Relaxed structures: ZrSSe

In ZrSSe, every Zr atom was replaced by Ti, Mo or Hf. Each began in the structure of ZrSSe, and the atoms and the lattice relaxed within its symmetry.

ZrSSe (Pnma), relaxed in LDA (Quantum ESPRESSO):
{"group": "Pnma", "cell": {"a": 9.633, "b": 3.811, "c": 6.669}, "sites": [["S", "4c", 0.1098, 0.75, 0.8785], ["Se", "4c", 0.1075, 0.75, 0.3853], ["Zr", "4c", 0.1788, 0.25, 0.1249]]}

TiSSe (Pnma), relaxed in r2SCAN (VASP):
{"group": "Pnma", "cell": {"a": 11.833, "b": 3.509, "c": 6.292}, "sites": [["S", "4c", 0.1407, 0.75, 0.883], ["Se", "4c", 0.1193, 0.75, 0.3653], ["Ti", "4c", 0.2121, 0.25, 0.1133]]}

TiSSe (Pnma), relaxed in PBEsol (VASP):
{"group": "Pnma", "cell": {"a": 11.293, "b": 3.465, "c": 6.118}, "sites": [["S", "4c", 0.1329, 0.75, 0.8825], ["Se", "4c", 0.1114, 0.75, 0.3691], ["Ti", "4c", 0.2107, 0.25, 0.1158]]}

TiSSe (Pnma), relaxed in LDA (Quantum ESPRESSO):
{"group": "Pnma", "cell": {"a": 10.963, "b": 3.438, "c": 6.051}, "sites": [["S", "4c", 0.1297, 0.75, 0.8817], ["Se", "4c", 0.1084, 0.75, 0.3694], ["Ti", "4c", 0.2095, 0.25, 0.1159]]}

MoSSe (Pnma), unstable to distortion according to a learned potential, relaxed in LDA (Quantum ESPRESSO):
{"group": "Pnma", "cell": {"a": 8.915, "b": 3.295, "c": 6.773}, "sites": [["Mo", "4c", 0.1811, 0.25, 0.1308], ["S", "4c", 0.111, 0.75, 0.8837], ["Se", "4c", 0.1048, 0.75, 0.3914]]}

HfSSe (Pnma), relaxed in r2SCAN (VASP) (doubtful: two programs disagree under PBEsol):
{"group": "Pnma", "cell": {"a": 9.749, "b": 3.888, "c": 6.756}, "sites": [["Hf", "4c", 0.1765, 0.25, 0.1246], ["S", "4c", 0.1111, 0.75, 0.8814], ["Se", "4c", 0.1143, 0.75, 0.38]]}

HfSSe (Pnma), relaxed in LDA (Quantum ESPRESSO):
{"group": "Pnma", "cell": {"a": 9.563, "b": 3.787, "c": 6.649}, "sites": [["Hf", "4c", 0.1775, 0.25, 0.1252], ["S", "4c", 0.1098, 0.75, 0.8791], ["Se", "4c", 0.1092, 0.75, 0.3841]]}

TiSSe (Pnma), held on the lattice of ZrSSe, relaxed in r2SCAN (VASP):
{"group": "Pnma", "cell": {"a": 9.828, "b": 3.933, "c": 6.8}, "sites": [["S", "4c", 0.1275, 0.75, 0.8956], ["Se", "4c", 0.1188, 0.75, 0.3625], ["Ti", "4c", 0.1943, 0.25, 0.1226]]}

TiSSe (Pnma), held on the lattice of ZrSSe, relaxed in PBEsol (VASP):
{"group": "Pnma", "cell": {"a": 9.713, "b": 3.849, "c": 6.723}, "sites": [["S", "4c", 0.1215, 0.75, 0.8915], ["Se", "4c", 0.1182, 0.75, 0.3697], ["Ti", "4c", 0.1878, 0.25, 0.1209]]}

TiSSe (Pnma), held on the lattice of ZrSSe, relaxed in LDA (Quantum ESPRESSO):
{"group": "Pnma", "cell": {"a": 9.629, "b": 3.812, "c": 6.672}, "sites": [["S", "4c", 0.1189, 0.75, 0.89], ["Se", "4c", 0.1191, 0.75, 0.3722], ["Ti", "4c", 0.1848, 0.25, 0.1208]]}
